Relaxed structures: ZnSiO3

In ZnSiO3, one Zn atom in 7 was replaced by Ga or In. All runs used one cell of 35 atoms, in which the atoms and the lattice relaxed.

ZnSiO3 (R3m), relaxed in r2SCAN (VASP):
{"group": "R3m", "cell": {"a": 3.128, "c": 16.619}, "sites": [["O", "3a", 0, 0, 0.2057], ["O", "3a", 0, 0, 0.4063], ["O", "3a", 0, 0, 0.9731], ["Si", "3a", 0, 0, 0.306], ["Zn", "3a", 0, 0, 0.8059]]}

ZnSiO3 (R3m), relaxed in PBEsol (VASP):
{"group": "R3m", "cell": {"a": 3.138, "c": 16.598}, "sites": [["O", "3a", 0, 0, 0.2051], ["O", "3a", 0, 0, 0.407], ["O", "3a", 0, 0, 0.9733], ["Si", "3a", 0, 0, 0.306], ["Zn", "3a", 0, 0, 0.8057]]}

Ga substituting for Zn in ZnSiO3 (R3m), 1 in 7, spin-polarized, relaxed in r2SCAN (VASP):
{"group": "R3", "cell": {"a": 8.241, "c": 16.641}, "sites": [["Ga", "3a", 0, 0, 0.9075], ["O", "3a", 0, 0, 0.3089], ["O", "3a", 0, 0, 0.5072], ["O", "3a", 0, 0, 0.7375], ["O", "9b", 0.0375, 0.2391, 0.4075], ["O", "9b", 0.0405, 0.226, 0.1763], ["O", "9b", 0.0438, 0.2199, 0.9747], ["O", "9b", 0.1178, 0.7147, 0.7432], ["O", "9b", 0.1513, 0.7256, 0.3051], ["O", "9b", 0.1668, 0.7276, 0.5104], ["Si", "3a", 0, 0, 0.4079], ["Si", "9b", 0.0436, 0.2134, 0.0764], ["Si", "9b", 0.1559, 0.7299, 0.4069], ["Zn", "9b", 0.0472, 0.2377, 0.5741], ["Zn", "9b", 0.1414, 0.7117, 0.9093]]}

Ga substituting for Zn in ZnSiO3 (R3m), 1 in 7, spin-polarized, relaxed in PBEsol (VASP):
{"group": "R3", "cell": {"a": 8.262, "c": 16.636}, "sites": [["Ga", "3a", 0, 0, 0.3782], ["O", "3a", 0, 0, 0.5484], ["O", "3a", 0, 0, 0.778], ["O", "3a", 0, 0, 0.9773], ["O", "9b", 0.0482, 0.7849, 0.2093], ["O", "9b", 0.0586, 0.8177, 0.6478], ["O", "9b", 0.0613, 0.8333, 0.4416], ["O", "9b", 0.1307, 0.4275, 0.5451], ["O", "9b", 0.1479, 0.4406, 0.7753], ["O", "9b", 0.157, 0.4462, 0.9783], ["Si", "3a", 0, 0, 0.8778], ["Si", "9b", 0.0638, 0.8229, 0.5455], ["Si", "9b", 0.1632, 0.4532, 0.876], ["Zn", "9b", 0.0454, 0.8082, 0.0429], ["Zn", "9b", 0.1427, 0.4286, 0.378]]}

In substituting for Zn in ZnSiO3 (R3m), 1 in 7, relaxed in r2SCAN (VASP):
{"group": "R3", "cell": {"a": 8.354, "c": 16.768}, "sites": [["In", "3a", 0, 0, 0.3781], ["O", "3a", 0, 0, 0.5431], ["O", "3a", 0, 0, 0.7773], ["O", "3a", 0, 0, 0.9777], ["O", "9b", 0.044, 0.8072, 0.6451], ["O", "9b", 0.0453, 0.8109, 0.2113], ["O", "9b", 0.0459, 0.8039, 0.4445], ["O", "9b", 0.138, 0.4238, 0.9772], ["O", "9b", 0.1393, 0.4273, 0.7763], ["O", "9b", 0.1442, 0.4277, 0.5446], ["Si", "3a", 0, 0, 0.8775], ["Si", "9b", 0.0468, 0.8068, 0.5454], ["Si", "9b", 0.1409, 0.4274, 0.8762], ["Zn", "9b", 0.0423, 0.811, 0.0437], ["Zn", "9b", 0.1441, 0.4354, 0.3774]]}

In substituting for Zn in ZnSiO3 (R3m), 1 in 7, relaxed in PBEsol (VASP):
{"group": "R3", "cell": {"a": 8.373, "c": 16.748}, "sites": [["In", "3a", 0, 0, 0.378], ["O", "3a", 0, 0, 0.5431], ["O", "3a", 0, 0, 0.7767], ["O", "3a", 0, 0, 0.9783], ["O", "9b", 0.0439, 0.8072, 0.6457], ["O", "9b", 0.0454, 0.811, 0.2116], ["O", "9b", 0.046, 0.8037, 0.4438], ["O", "9b", 0.1378, 0.4234, 0.9779], ["O", "9b", 0.1394, 0.4273, 0.7757], ["O", "9b", 0.1442, 0.4277, 0.5448], ["Si", "3a", 0, 0, 0.8775], ["Si", "9b", 0.0466, 0.8068, 0.5454], ["Si", "9b", 0.1408, 0.4273, 0.8762], ["Zn", "9b", 0.0426, 0.8111, 0.0435], ["Zn", "9b", 0.1442, 0.4353, 0.3771]]}
